Relaxed structures: MgZn5Te6

In MgZn5Te6, every Te atom was replaced by S or Se. Each began in the structure of MgZn5Te6, and the atoms and the lattice relaxed within its symmetry.

MgZn5Te6 (Pmm2), relaxed in r2SCAN (our DFT code):
{"group": "Pmm2", "cell": {"a": 4.358, "b": 13.117, "c": 6.173}, "sites": [["Mg", "1a", 0, 0, 0.4991], ["Te", "1b", 0, 0.5, 0.7541], ["Te", "1c", 0.5, 0, 0.2255], ["Te", "2g", 0, 0.1748, 0.7549], ["Te", "2h", 0.5, 0.3356, 0.2542], ["Zn", "1d", 0.5, 0.5, 0.0017], ["Zn", "2g", 0, 0.3371, 0.5011], ["Zn", "2h", 0.5, 0.1725, 0.9996]]}

MgZn5Te6 (Pmm2), relaxed in N12 (VASP):
{"group": "Pmm2", "cell": {"a": 4.339, "b": 13.054, "c": 6.139}, "sites": [["Mg", "1a", 0, 0, 0.4992], ["Te", "1b", 0, 0.5, 0.7536], ["Te", "1c", 0.5, 0, 0.2271], ["Te", "2g", 0, 0.1742, 0.7547], ["Te", "2h", 0.5, 0.3354, 0.2538], ["Zn", "1d", 0.5, 0.5, 0.0016], ["Zn", "2g", 0, 0.3367, 0.5011], ["Zn", "2h", 0.5, 0.172, 0.9996]]}

MgZn5S6 (Pmm2), relaxed in r2SCAN (our DFT code):
{"group": "Pmm2", "cell": {"a": 3.84, "b": 11.542, "c": 5.433}, "sites": [["Mg", "1a", 0, 0, 0.4987], ["S", "1b", 0, 0.5, 0.7537], ["S", "1c", 0.5, 0, 0.2293], ["S", "2g", 0, 0.1736, 0.7543], ["S", "2h", 0.5, 0.3353, 0.2535], ["Zn", "1d", 0.5, 0.5, 0.0013], ["Zn", "2g", 0, 0.3365, 0.501], ["Zn", "2h", 0.5, 0.1716, 0.9997]]}

MgZn5Se6 (Pmm2), relaxed in r2SCAN (our DFT code):
{"group": "Pmm2", "cell": {"a": 4.035, "b": 12.134, "c": 5.711}, "sites": [["Mg", "1a", 0, 0, 0.4983], ["Se", "1b", 0, 0.5, 0.7539], ["Se", "1c", 0.5, 0, 0.2288], ["Se", "2g", 0, 0.1735, 0.7542], ["Se", "2h", 0.5, 0.3353, 0.2537], ["Zn", "1d", 0.5, 0.5, 0.0016], ["Zn", "2g", 0, 0.3365, 0.5012], ["Zn", "2h", 0.5, 0.1717, 0.9996]]}

MgZn5Se6 (Pmm2), relaxed in N12 (VASP):
{"group": "Pmm2", "cell": {"a": 4.02, "b": 12.082, "c": 5.686}, "sites": [["Mg", "1a", 0, 0, 0.4984], ["Se", "1b", 0, 0.5, 0.7533], ["Se", "1c", 0.5, 0, 0.2309], ["Se", "2g", 0, 0.1729, 0.7539], ["Se", "2h", 0.5, 0.3352, 0.2534], ["Zn", "1d", 0.5, 0.5, 0.0011], ["Zn", "2g", 0, 0.3361, 0.5011], ["Zn", "2h", 0.5, 0.1713, 0.9998]]}
